Relaxed structures: BaPtSi3

In BaPtSi3, one Ba atom in 5 was replaced by Ca, Rb or Sr. All runs used one cell of 25 atoms, in which the atoms and the lattice relaxed.

Ca substituting for Ba in BaPtSi3 (I4mm), 1 in 5, relaxed in r2SCAN:
{"group": "I4", "cell": {"a": 9.838, "c": 9.974}, "sites": [["Ba", "8c", 0.0995, 0.7003, 0.6977], ["Ca", "2a", 0, 0, 0.2029], ["Pt", "2a", 0, 0, 0.5457], ["Pt", "8c", 0.0982, 0.7038, 0.0534], ["Si", "2a", 0, 0, 0.802], ["Si", "4b", 0, 0.5, 0.4436], ["Si", "8c", 0.0957, 0.191, 0.9451], ["Si", "8c", 0.0976, 0.7042, 0.3054], ["Si", "8c", 0.1012, 0.2003, 0.4403]]}

Ca substituting for Ba in BaPtSi3 (I4mm), 1 in 5, relaxed in PBEsol:
{"group": "I4", "cell": {"a": 9.758, "c": 9.885}, "sites": [["Ba", "8c", 0.0998, 0.7, 0.6987], ["Ca", "2a", 0, 0, 0.2019], ["Pt", "2a", 0, 0, 0.5478], ["Pt", "8c", 0.0983, 0.7032, 0.0545], ["Si", "2a", 0, 0, 0.8005], ["Si", "4b", 0, 0.5, 0.4433], ["Si", "8c", 0.0971, 0.1936, 0.9438], ["Si", "8c", 0.0986, 0.7034, 0.3045], ["Si", "8c", 0.101, 0.2005, 0.4408]]}

Rb substituting for Ba in BaPtSi3 (I4mm), 1 in 5, relaxed in r2SCAN:
{"group": "I4", "cell": {"a": 9.868, "c": 10.1}, "sites": [["Ba", "8c", 0.1004, 0.7, 0.6989], ["Pt", "2a", 0, 0, 0.5518], ["Pt", "8c", 0.1008, 0.6987, 0.0501], ["Rb", "2a", 0, 0, 0.1951], ["Si", "2a", 0, 0, 0.8078], ["Si", "4b", 0, 0.5, 0.4429], ["Si", "8c", 0.0991, 0.1988, 0.4418], ["Si", "8c", 0.0996, 0.702, 0.3057], ["Si", "8c", 0.0999, 0.2005, 0.9449]]}

Rb substituting for Ba in BaPtSi3 (I4mm), 1 in 5, relaxed in PBEsol:
{"group": "I4", "cell": {"a": 9.787, "c": 9.988}, "sites": [["Ba", "8c", 0.1004, 0.7, 0.6997], ["Pt", "2a", 0, 0, 0.5536], ["Pt", "8c", 0.1008, 0.6987, 0.0517], ["Rb", "2a", 0, 0, 0.196], ["Si", "2a", 0, 0, 0.8056], ["Si", "4b", 0, 0.5, 0.4425], ["Si", "8c", 0.0994, 0.1989, 0.4418], ["Si", "8c", 0.0997, 0.7016, 0.3037], ["Si", "8c", 0.1, 0.2006, 0.9446]]}

Sr substituting for Ba in BaPtSi3 (I4mm), 1 in 5, relaxed in r2SCAN:
{"group": "I4", "cell": {"a": 9.864, "c": 10.012}, "sites": [["Ba", "8c", 0.0998, 0.7002, 0.698], ["Pt", "2a", 0, 0, 0.5476], ["Pt", "8c", 0.0989, 0.7022, 0.052], ["Si", "2a", 0, 0, 0.8046], ["Si", "4b", 0, 0.5, 0.4433], ["Si", "8c", 0.0979, 0.1954, 0.944], ["Si", "8c", 0.0988, 0.7022, 0.3061], ["Si", "8c", 0.1006, 0.2003, 0.4417], ["Sr", "2a", 0, 0, 0.2003]]}

Sr substituting for Ba in BaPtSi3 (I4mm), 1 in 5, relaxed in PBEsol:
{"group": "I4", "cell": {"a": 9.784, "c": 9.912}, "sites": [["Ba", "8c", 0.0999, 0.7, 0.6989], ["Pt", "2a", 0, 0, 0.5495], ["Pt", "8c", 0.099, 0.7019, 0.0533], ["Si", "2a", 0, 0, 0.8023], ["Si", "4b", 0, 0.5, 0.4431], ["Si", "8c", 0.0985, 0.1965, 0.9432], ["Si", "8c", 0.0992, 0.7018, 0.3046], ["Si", "8c", 0.1006, 0.2004, 0.4419], ["Sr", "2a", 0, 0, 0.2005]]}
